Relaxed structures: KLiSO4

In KLiSO4, one Li atom in 6 was replaced by Na, Zn or Cd. All runs used one cell of 42 atoms, in which the atoms and the lattice relaxed.

KLiSO4 (P31c), relaxed in HSE06:
{"group": "P31c", "cell": {"a": 5.156, "c": 8.728}, "sites": [["K", "2a", 0, 0, 0.4991], ["Li", "2b", "1/3", "2/3", 0.8139], ["O", "2b", "1/3", "2/3", 0.0338], ["O", "6c", 0.0582, 0.657, 0.2576], ["S", "2b", "1/3", "2/3", 0.2027]]}

KLiSO4 (P31c), relaxed in PBEsol:
{"group": "P31c", "cell": {"a": 5.122, "c": 8.705}, "sites": [["K", "2a", 0, 0, 0.499], ["Li", "2b", "1/3", "2/3", 0.1873], ["O", "2b", "1/3", "2/3", 0.9683], ["O", "6c", 0.0575, 0.3927, 0.7419], ["S", "2b", "1/3", "2/3", 0.7973]]}

KLiSO4 (P31c), relaxed in r2SCAN:
{"group": "P31c", "cell": {"a": 5.11, "c": 8.706}, "sites": [["K", "2a", 0, 0, 0.4991], ["Li", "2b", "1/3", "2/3", 0.1863], ["O", "2b", "1/3", "2/3", 0.9676], ["O", "6c", 0.0574, 0.3946, 0.7424], ["S", "2b", "1/3", "2/3", 0.7975]]}

KLiSO4 (P31c), relaxed in r2SCAN+D4:
{"group": "P31c", "cell": {"a": 5.083, "c": 8.673}, "sites": [["K", "2a", 0, 0, 0.499], ["Li", "2b", "1/3", "2/3", 0.1865], ["O", "2b", "1/3", "2/3", 0.9681], ["O", "6c", 0.057, 0.3923, 0.7422], ["S", "2b", "1/3", "2/3", 0.7974]]}

Na substituting for Li in KLiSO4 (P31c), 1 in 6, relaxed in HSE06:
{"group": "R3", "cell": {"a": 9.053, "c": 26.257}, "sites": [["K", "9b", 0.0015, 0.6709, 0.4977], ["K", "9b", 0.0036, 0.6697, 0.3329], ["Li", "3a", 0, 0, 0.2664], ["Li", "3a", 0, 0, 0.6104], ["Li", "9b", 0.0081, 0.3403, 0.1057], ["Na", "3a", 0, 0, 0.9315], ["O", "3a", 0, 0, 0.0147], ["O", "3a", 0, 0, 0.3399], ["O", "3a", 0, 0, 0.6838], ["O", "9b", 0.042, 0.3745, 0.1783], ["O", "9b", 0.0649, 0.4971, 0.5785], ["O", "9b", 0.0691, 0.2369, 0.5951], ["O", "9b", 0.0754, 0.1772, 0.7583], ["O", "9b", 0.081, 0.1777, 0.0891], ["O", "9b", 0.0837, 0.178, 0.4142], ["O", "9b", 0.0938, 0.5317, 0.9139], ["S", "3a", 0, 0, 0.0708], ["S", "3a", 0, 0, 0.3961], ["S", "3a", 0, 0, 0.7399], ["S", "9b", 0.0193, 0.3363, 0.2334]]}

Na substituting for Li in KLiSO4 (P31c), 1 in 6, relaxed in PBEsol:
{"group": "R3", "cell": {"a": 8.995, "c": 26.155}, "sites": [["K", "9b", 0.0015, 0.6731, 0.4983], ["K", "9b", 0.0026, 0.6691, 0.3338], ["Li", "3a", 0, 0, 0.2662], ["Li", "3a", 0, 0, 0.6098], ["Li", "9b", 0.0074, 0.3393, 0.1052], ["Na", "3a", 0, 0, 0.9304], ["O", "3a", 0, 0, 0.0135], ["O", "3a", 0, 0, 0.3394], ["O", "3a", 0, 0, 0.683], ["O", "9b", 0.0431, 0.3752, 0.1777], ["O", "9b", 0.0623, 0.5004, 0.5782], ["O", "9b", 0.0755, 0.2406, 0.5953], ["O", "9b", 0.0816, 0.1805, 0.7584], ["O", "9b", 0.0869, 0.1808, 0.0889], ["O", "9b", 0.0886, 0.181, 0.4147], ["O", "9b", 0.0912, 0.5341, 0.9146], ["S", "3a", 0, 0, 0.0704], ["S", "3a", 0, 0, 0.3963], ["S", "3a", 0, 0, 0.7398], ["S", "9b", 0.0189, 0.3362, 0.2334]]}

Na substituting for Li in KLiSO4 (P31c), 1 in 6, relaxed in r2SCAN:
{"group": "R3", "cell": {"a": 8.968, "c": 26.181}, "sites": [["K", "9b", 0.002, 0.6679, 0.3339], ["K", "9b", 0.0025, 0.6638, 0.1653], ["Li", "3a", 0, 0, 0.2673], ["Li", "3a", 0, 0, 0.6091], ["Li", "9b", 0.0068, 0.3383, 0.1052], ["Na", "3a", 0, 0, 0.9313], ["O", "3a", 0, 0, 0.0138], ["O", "3a", 0, 0, 0.3405], ["O", "3a", 0, 0, 0.6821], ["O", "9b", 0.0353, 0.3661, 0.1777], ["O", "9b", 0.0624, 0.5007, 0.5799], ["O", "9b", 0.0759, 0.2401, 0.5935], ["O", "9b", 0.081, 0.18, 0.7571], ["O", "9b", 0.087, 0.1804, 0.0887], ["O", "9b", 0.0873, 0.1805, 0.4153], ["O", "9b", 0.0915, 0.5333, 0.915], ["S", "3a", 0, 0, 0.0703], ["S", "3a", 0, 0, 0.397], ["S", "3a", 0, 0, 0.7385], ["S", "9b", 0.017, 0.3342, 0.2335]]}

Na substituting for Li in KLiSO4 (P31c), 1 in 6, relaxed in r2SCAN+D4:
{"group": "R3", "cell": {"a": 8.923, "c": 26.076}, "sites": [["K", "9b", 0.0007, 0.6682, 0.6659], ["K", "9b", 0.0055, 0.6698, 0.5013], ["Li", "3a", 0, 0, 0.0659], ["Li", "3a", 0, 0, 0.7246], ["Li", "9b", 0.0019, 0.3288, 0.8949], ["Na", "3a", 0, 0, 0.4022], ["O", "3a", 0, 0, 0.3197], ["O", "3a", 0, 0, 0.6517], ["O", "3a", 0, 0, 0.9929], ["O", "9b", 0.0023, 0.3025, 0.8225], ["O", "9b", 0.1683, 0.3949, 0.0863], ["O", "9b", 0.1701, 0.4259, 0.4068], ["O", "9b", 0.1809, 0.0826, 0.5765], ["O", "9b", 0.1812, 0.0886, 0.2446], ["O", "9b", 0.1814, 0.0883, 0.9178], ["O", "9b", 0.2007, 0.4243, 0.7515], ["S", "3a", 0, 0, 0.263], ["S", "3a", 0, 0, 0.5951], ["S", "3a", 0, 0, 0.9361], ["S", "9b", 0.0003, 0.3497, 0.4331]]}

Zn substituting for Li in KLiSO4 (P31c), 1 in 6, spin-polarized, relaxed in HSE06:
{"group": "R3", "cell": {"a": 8.974, "c": 26.444}, "sites": [["K", "9b", 0.0036, 0.6832, 0.3328], ["K", "9b", 0.0054, 0.6703, 0.8366], ["Li", "3a", 0, 0, 0.0576], ["Li", "3a", 0, 0, 0.7283], ["Li", "9b", 0.0022, 0.3338, 0.2277], ["O", "3a", 0, 0, 0.319], ["O", "3a", 0, 0, 0.656], ["O", "3a", 0, 0, 0.9855], ["O", "9b", 0.0004, 0.317, 0.1534], ["O", "9b", 0.1716, 0.422, 0.0775], ["O", "9b", 0.1791, 0.0817, 0.9115], ["O", "9b", 0.1792, 0.0832, 0.2449], ["O", "9b", 0.1795, 0.0826, 0.5822], ["O", "9b", 0.1806, 0.434, 0.4168], ["O", "9b", 0.1844, 0.4265, 0.7438], ["S", "3a", 0, 0, 0.2636], ["S", "3a", 0, 0, 0.6002], ["S", "3a", 0, 0, 0.9298], ["S", "9b", 0.0092, 0.3352, 0.7646], ["Zn", "3a", 0, 0, 0.4394]]}

Zn substituting for Li in KLiSO4 (P31c), 1 in 6, spin-polarized, relaxed in PBEsol:
{"group": "R3", "cell": {"a": 8.911, "c": 26.305}, "sites": [["K", "9b", 0.0038, 0.6827, 0.332], ["K", "9b", 0.0044, 0.6688, 0.8357], ["Li", "3a", 0, 0, 0.0578], ["Li", "3a", 0, 0, 0.7292], ["Li", "9b", 0.0003, 0.3357, 0.8947], ["O", "3a", 0, 0, 0.3207], ["O", "3a", 0, 0, 0.6569], ["O", "3a", 0, 0, 0.9859], ["O", "9b", 0.0022, 0.3143, 0.1542], ["O", "9b", 0.1752, 0.4208, 0.0769], ["O", "9b", 0.1823, 0.087, 0.9109], ["O", "9b", 0.1825, 0.0894, 0.2455], ["O", "9b", 0.1827, 0.0882, 0.582], ["O", "9b", 0.1843, 0.4315, 0.4178], ["O", "9b", 0.1862, 0.4236, 0.7429], ["S", "3a", 0, 0, 0.2645], ["S", "3a", 0, 0, 0.6002], ["S", "3a", 0, 0, 0.9294], ["S", "9b", 0.009, 0.3356, 0.7647], ["Zn", "3a", 0, 0, 0.4386]]}

Zn substituting for Li in KLiSO4 (P31c), 1 in 6, spin-polarized, relaxed in r2SCAN:
{"group": "R3", "cell": {"a": 8.891, "c": 26.282}, "sites": [["K", "9b", 0.0013, 0.664, 0.8312], ["K", "9b", 0.0147, 0.6703, 0.6681], ["Li", "3a", 0, 0, 0.2752], ["Li", "3a", 0, 0, 0.6048], ["Li", "9b", 0.0023, 0.3336, 0.7722], ["O", "3a", 0, 0, 0.0128], ["O", "3a", 0, 0, 0.3471], ["O", "3a", 0, 0, 0.677], ["O", "9b", 0.018, 0.3496, 0.846], ["O", "9b", 0.0849, 0.2344, 0.5828], ["O", "9b", 0.0858, 0.1817, 0.4218], ["O", "9b", 0.0866, 0.2461, 0.9231], ["O", "9b", 0.0872, 0.1821, 0.7515], ["O", "9b", 0.0879, 0.1818, 0.0877], ["O", "9b", 0.0906, 0.5199, 0.9229], ["S", "3a", 0, 0, 0.0687], ["S", "3a", 0, 0, 0.4033], ["S", "3a", 0, 0, 0.7334], ["S", "9b", 0.0016, 0.3422, 0.902], ["Zn", "3a", 0, 0, 0.8945]]}

Zn substituting for Li in KLiSO4 (P31c), 1 in 6, spin-polarized, relaxed in r2SCAN+D4:
{"group": "R3", "cell": {"a": 8.848, "c": 26.138}, "sites": [["K", "9b", 0.0013, 0.6643, 0.8314], ["K", "9b", 0.0139, 0.6706, 0.6682], ["Li", "3a", 0, 0, 0.2751], ["Li", "3a", 0, 0, 0.6046], ["Li", "9b", 0.0026, 0.3341, 0.7721], ["O", "3a", 0, 0, 0.012], ["O", "3a", 0, 0, 0.3469], ["O", "3a", 0, 0, 0.6768], ["O", "9b", 0.0194, 0.3506, 0.8458], ["O", "9b", 0.0859, 0.2346, 0.5827], ["O", "9b", 0.0859, 0.5072, 0.5902], ["O", "9b", 0.0869, 0.1825, 0.422], ["O", "9b", 0.0883, 0.1829, 0.7516], ["O", "9b", 0.0894, 0.1826, 0.0873], ["O", "9b", 0.09, 0.5213, 0.9231], ["S", "3a", 0, 0, 0.0682], ["S", "3a", 0, 0, 0.4034], ["S", "3a", 0, 0, 0.7335], ["S", "9b", 0.002, 0.3428, 0.902], ["Zn", "3a", 0, 0, 0.895]]}

Cd substituting for Li in KLiSO4 (P31c), 1 in 6, spin-polarized, relaxed in HSE06:
{"group": "R3", "cell": {"a": 9.123, "c": 25.877}, "sites": [["Cd", "3a", 0, 0, 0.9077], ["K", "9b", 0.0012, 0.6675, 0.1637], ["K", "9b", 0.0056, 0.6721, 0.6684], ["Li", "3a", 0, 0, 0.2727], ["Li", "3a", 0, 0, 0.6031], ["Li", "9b", 0.0053, 0.3376, 0.7716], ["O", "3a", 0, 0, 0.0083], ["O", "3a", 0, 0, 0.3467], ["O", "3a", 0, 0, 0.6773], ["O", "9b", 0.0284, 0.3503, 0.8462], ["O", "9b", 0.0541, 0.4817, 0.5964], ["O", "9b", 0.0647, 0.2262, 0.5823], ["O", "9b", 0.0753, 0.176, 0.4223], ["O", "9b", 0.0786, 0.1764, 0.7527], ["O", "9b", 0.0817, 0.1765, 0.0841], ["O", "9b", 0.0907, 0.5381, 0.9184], ["S", "3a", 0, 0, 0.0652], ["S", "3a", 0, 0, 0.4035], ["S", "3a", 0, 0, 0.7343], ["S", "9b", 0.0095, 0.3594, 0.9025]]}

Cd substituting for Li in KLiSO4 (P31c), 1 in 6, spin-polarized, relaxed in PBEsol:
{"group": "R3", "cell": {"a": 9.057, "c": 25.765}, "sites": [["Cd", "3a", 0, 0, 0.9094], ["K", "9b", 0.0005, 0.6607, 0.3355], ["K", "9b", 0.0029, 0.6689, 0.498], ["Li", "3a", 0, 0, 0.2719], ["Li", "3a", 0, 0, 0.6023], ["Li", "9b", 0.0058, 0.3385, 0.7711], ["O", "3a", 0, 0, 0.0078], ["O", "3a", 0, 0, 0.3458], ["O", "3a", 0, 0, 0.6763], ["O", "9b", 0.0308, 0.348, 0.8455], ["O", "9b", 0.0518, 0.4839, 0.5975], ["O", "9b", 0.071, 0.2289, 0.5818], ["O", "9b", 0.08, 0.1792, 0.4225], ["O", "9b", 0.0839, 0.1797, 0.7526], ["O", "9b", 0.088, 0.5401, 0.9181], ["O", "9b", 0.0887, 0.1797, 0.0846], ["S", "3a", 0, 0, 0.0655], ["S", "3a", 0, 0, 0.4034], ["S", "3a", 0, 0, 0.734], ["S", "9b", 0.0094, 0.3583, 0.9023]]}

Cd substituting for Li in KLiSO4 (P31c), 1 in 6, spin-polarized, relaxed in r2SCAN:
{"group": "R3", "cell": {"a": 9.043, "c": 25.742}, "sites": [["Cd", "3a", 0, 0, 0.9082], ["K", "9b", 0.0006, 0.6643, 0.1646], ["K", "9b", 0.0012, 0.6604, 0.3355], ["Li", "3a", 0, 0, 0.2722], ["Li", "3a", 0, 0, 0.6028], ["Li", "9b", 0.006, 0.3388, 0.7714], ["O", "3a", 0, 0, 0.0076], ["O", "3a", 0, 0, 0.3459], ["O", "3a", 0, 0, 0.6768], ["O", "9b", 0.0298, 0.3497, 0.8458], ["O", "9b", 0.0516, 0.483, 0.5971], ["O", "9b", 0.0694, 0.2282, 0.5821], ["O", "9b", 0.0785, 0.1785, 0.4222], ["O", "9b", 0.0822, 0.1789, 0.7528], ["O", "9b", 0.0871, 0.179, 0.084], ["O", "9b", 0.0883, 0.5403, 0.9183], ["S", "3a", 0, 0, 0.065], ["S", "3a", 0, 0, 0.4032], ["S", "3a", 0, 0, 0.7343], ["S", "9b", 0.0095, 0.3593, 0.9024]]}

Cd substituting for Li in KLiSO4 (P31c), 1 in 6, spin-polarized, relaxed in r2SCAN+D4:
{"group": "R3", "cell": {"a": 8.999, "c": 25.622}, "sites": [["Cd", "3a", 0, 0, 0.9081], ["K", "9b", 0.0006, 0.6637, 0.1646], ["K", "9b", 0.0017, 0.6599, 0.3356], ["Li", "3a", 0, 0, 0.2721], ["Li", "3a", 0, 0, 0.6025], ["Li", "9b", 0.0064, 0.3392, 0.7713], ["O", "3a", 0, 0, 0.0074], ["O", "3a", 0, 0, 0.3457], ["O", "3a", 0, 0, 0.6765], ["O", "9b", 0.0314, 0.3498, 0.8456], ["O", "9b", 0.0512, 0.4829, 0.5977], ["O", "9b", 0.0705, 0.2282, 0.5818], ["O", "9b", 0.0791, 0.1793, 0.4223], ["O", "9b", 0.0833, 0.1798, 0.7528], ["O", "9b", 0.0877, 0.5412, 0.9183], ["O", "9b", 0.0888, 0.1798, 0.0841], ["S", "3a", 0, 0, 0.065], ["S", "3a", 0, 0, 0.4033], ["S", "3a", 0, 0, 0.7342], ["S", "9b", 0.0096, 0.3594, 0.9025]]}
